Relaxed structures: Ni2AuSn

Films of Ni2AuSn with (001) faces were cut to different thicknesses. Each has the bulk's composition, and bare surfaces. Indices refer to the conventional cell of the ordered crystal (Cmcm). The in-plane lattice was held at the bulk's, and all atoms relaxed.

The (001) surface of Ni2AuSn (Cmcm), 6.4 Å film, relaxed in PBEsol (VASP):
12
Lattice="5.3362 0 0 -1.8883 4.9909 0 0 0 17.2799" pbc="T T F"
Sn 2.789 1.76 6.321
Ni 0.136 1.871 6.605
Ni 1.746 4.201 6.605
Au -0.949 4.342 6.557
Au 4.455 0.609 8.64
Ni 1.767 0.841 8.64
Ni 3.286 3.04 8.64
Sn 0.667 3.226 8.64
Ni 0.136 1.871 10.674
Ni 1.746 4.201 10.674
Au -0.949 4.342 10.723
Sn 2.789 1.76 10.959
